Relaxed structures: GeSb4Te7

Shear strain was applied to GeSb4Te7 between [0001] and [1-100]. The strain is the decrease of the right angle between them, in hundredths of a radian. Only the atoms relaxed in the strained cells.

GeSb4Te7 (P-3m1), relaxed in SCAN+rVV10 (VASP):
{"group": "P-3m1", "cell": {"a": 4.275, "c": 23.577}, "sites": [["Ge", "1a", 0, 0, 0], ["Sb", "2d", "1/3", "2/3", 0.1544], ["Sb", "2d", "1/3", "2/3", 0.4165], ["Te", "1b", 0, 0, 0.5], ["Te", "2c", 0, 0, 0.2271], ["Te", "2d", "1/3", "2/3", 0.6565], ["Te", "2d", "1/3", "2/3", 0.9296]]}

GeSb4Te7 (P-3m1), +1.5% shear strain between [0001] and [1-100], relaxed in r2SCAN+rVV10 (VASP):
{"group": "C2/m", "cell": {"a": 7.404, "b": 4.274, "c": 24.101, "beta": 90.86}, "sites": [["Ge", "2a", 0, 0, 0], ["Sb", "4i", 0.1638, 0.5, 0.4178], ["Sb", "4i", 0.172, 0.5, 0.1525], ["Te", "2c", 0, 0, 0.5], ["Te", "4i", 0.0077, 0, 0.2232], ["Te", "4i", 0.1645, 0.5, 0.9305], ["Te", "4i", 0.1722, 0.5, 0.6531]]}

GeSb4Te7 (P-3m1), +1.5% shear strain between [0001] and [1-100], relaxed in rev-vdW-DF2 (VASP):
{"group": "C2/m", "cell": {"a": 7.456, "b": 4.304, "c": 23.652, "beta": 90.86}, "sites": [["Ge", "2a", 0, 0, 0], ["Sb", "4i", 0.1646, 0.5, 0.4161], ["Sb", "4i", 0.1704, 0.5, 0.1559], ["Te", "2c", 0, 0, 0.5], ["Te", "4i", 0.006, 0, 0.2287], ["Te", "4i", 0.1653, 0.5, 0.9288], ["Te", "4i", 0.1711, 0.5, 0.657]]}

GeSb4Te7 (P-3m1), +1.5% shear strain between [0001] and [1-100], relaxed in SCAN+rVV10 (VASP):
{"group": "C2/m", "cell": {"a": 7.405, "b": 4.275, "c": 23.574, "beta": 90.86}, "sites": [["Ge", "2a", 0, 0, 0], ["Sb", "4i", 0.1641, 0.5, 0.4166], ["Sb", "4i", 0.1716, 0.5, 0.1544], ["Te", "2c", 0, 0, 0.5], ["Te", "4i", 0.0072, 0, 0.2271], ["Te", "4i", 0.1648, 0.5, 0.9296], ["Te", "4i", 0.1718, 0.5, 0.6564]]}

GeSb4Te7 (P-3m1), +3% shear strain between [0001] and [1-100], relaxed in r2SCAN+rVV10 (VASP):
{"group": "C2/m", "cell": {"a": 7.405, "b": 4.274, "c": 24.103, "beta": 91.72}, "sites": [["Ge", "2a", 0, 0, 0], ["Sb", "4i", 0.1611, 0.5, 0.4179], ["Sb", "4i", 0.1769, 0.5, 0.1523], ["Te", "2c", 0, 0, 0.5], ["Te", "4i", 0.0151, 0, 0.2229], ["Te", "4i", 0.1625, 0.5, 0.9306], ["Te", "4i", 0.1776, 0.5, 0.653]]}

GeSb4Te7 (P-3m1), +3% shear strain between [0001] and [1-100], relaxed in rev-vdW-DF2 (VASP):
{"group": "C2/m", "cell": {"a": 7.456, "b": 4.304, "c": 23.654, "beta": 91.72}, "sites": [["Ge", "2a", 0, 0, 0], ["Sb", "4i", 0.1628, 0.5, 0.4162], ["Sb", "4i", 0.1738, 0.5, 0.1556], ["Te", "2c", 0, 0, 0.5], ["Te", "4i", 0.0115, 0, 0.2284], ["Te", "4i", 0.164, 0.5, 0.9289], ["Te", "4i", 0.1753, 0.5, 0.6568]]}

GeSb4Te7 (P-3m1), +3% shear strain between [0001] and [1-100], relaxed in SCAN+rVV10 (VASP):
{"group": "C2/m", "cell": {"a": 7.406, "b": 4.275, "c": 23.576, "beta": 91.72}, "sites": [["Ge", "2a", 0, 0, 0], ["Sb", "4i", 0.1616, 0.5, 0.4167], ["Sb", "4i", 0.1762, 0.5, 0.1541], ["Te", "2c", 0, 0, 0.5], ["Te", "4i", 0.0141, 0, 0.2267], ["Te", "4i", 0.1632, 0.5, 0.9297], ["Te", "4i", 0.177, 0.5, 0.6562]]}

GeSb4Te7 (P-3m1), +4.5% shear strain between [0001] and [1-100], relaxed in r2SCAN+rVV10 (VASP):
{"group": "C2/m", "cell": {"a": 7.406, "b": 4.274, "c": 24.106, "beta": 92.58}, "sites": [["Ge", "2a", 0, 0, 0], ["Sb", "4i", 0.1585, 0.5, 0.4181], ["Sb", "4i", 0.1816, 0.5, 0.1519], ["Te", "2c", 0, 0, 0.5], ["Te", "4i", 0.0224, 0, 0.2225], ["Te", "4i", 0.1605, 0.5, 0.9308], ["Te", "4i", 0.1829, 0.5, 0.6527]]}

GeSb4Te7 (P-3m1), +4.5% shear strain between [0001] and [1-100], relaxed in rev-vdW-DF2 (VASP):
{"group": "C2/m", "cell": {"a": 7.457, "b": 4.304, "c": 23.657, "beta": 92.58}, "sites": [["Ge", "2a", 0, 0, 0], ["Sb", "4i", 0.1608, 0.5, 0.4165], ["Sb", "4i", 0.1772, 0.5, 0.1552], ["Te", "2c", 0, 0, 0.5], ["Te", "4i", 0.0172, 0, 0.2278], ["Te", "4i", 0.1626, 0.5, 0.9291], ["Te", "4i", 0.1797, 0.5, 0.6564]]}

GeSb4Te7 (P-3m1), +4.5% shear strain between [0001] and [1-100], relaxed in SCAN+rVV10 (VASP):
{"group": "C2/m", "cell": {"a": 7.407, "b": 4.275, "c": 23.579, "beta": 92.58}, "sites": [["Ge", "2a", 0, 0, 0], ["Sb", "4i", 0.1591, 0.5, 0.4169], ["Sb", "4i", 0.1808, 0.5, 0.1537], ["Te", "2c", 0, 0, 0.5], ["Te", "4i", 0.0211, 0, 0.2264], ["Te", "4i", 0.1614, 0.5, 0.9299], ["Te", "4i", 0.182, 0.5, 0.656]]}
